TaMo3S4Se2Te2 (P3m1)

TaMo3S4Se2Te2 was modelled from WMo3S4Se2Te2 (P3m1) by replacing W by Ta.

rVV10: plane-wave DFT (our DFT code), gave the structure
HSE06+D3(BJ): hybrid DFT (our DFT code), relaxed for itself

Computing times, on virtual CPUs of a shared Intel Xeon server
Method | k-points | One run
rVV10 (our DFT code) | 12×12×1 | 88 s on 1 CPU
TASK (VASP) | 12×12×1 | not given
r2SCAN+D3(BJ) (our DFT code) | 12×12×1 | 88 s on 1 CPU
HSE06+D3(BJ) (our DFT code) | 11×11×1 | 2.6 min on 6 CPUs
One run is the wall time to compute the 12-atom cell from scratch, at fixed geometry with those k-points, plus any analysis of its bands, orbitals and charges, which differs between methods.

The formation energy's elemental references include the S8 molecule. HSE06+D3(BJ) (our DFT code): In tests on layered crystals, this functional made a layer's own lattice about 1% too small, and put the layers about 3% too close. HSE06+D3(BJ) tends to make a metal's bands too wide and its moments too large, so a GGA is often nearer to measurement. The density of states is a broadened average over interpolated bands, and can be 20% or more from the value at the Fermi level itself. The geometry comes from the rVV10 functional, which tends to make lattice constants too large, by up to about 3%.

data_TaMo3S4Se2Te2
_symmetry_space_group_name_H-M 'P3m1'
_symmetry_Int_Tables_number 156
_cell_length_a 3.37
_cell_length_b 3.37
_cell_length_c 26.04
_cell_angle_alpha 90
_cell_angle_beta 90
_cell_angle_gamma 120
loop_
_atom_site_label
_atom_site_fract_x
_atom_site_fract_y
_atom_site_fract_z
S1 0.3333 0.6667 0.0624
S2 0.3333 0.6667 0.4285
S3 0.3333 0.6667 0.546
S4 0.3333 0.6667 0.9416
Se1 0 0 0.181
Se2 0 0 0.3101
Mo1 0 0 0.4873
Mo2 0.3333 0.6667 0.2456
Mo3 0.3333 0.6667 0.7448
Te1 0 0 0.671
Te2 0 0 0.8189
Ta1 0 0 0.0021

Formation energy (eV/atom): rVV10 gives −0.690, HSE06+D3(BJ) gives −0.834
Volume per atom (Å³): rVV10 gives 21.35, HSE06+D3(BJ) gives 18.96
Bulk modulus (GPa): rVV10 gives 51
Density of states within 0.4 eV of E_F (states/eV per atom): rVV10 gives 0.37, HSE06+D3(BJ) gives 0.23

It has no band gap in rVV10, and the states at the Fermi level are mainly Ta d and Mo d. It has none in HSE06+D3(BJ) either.

At 0 K, rVV10 finds no imaginary vibration at the zone centre.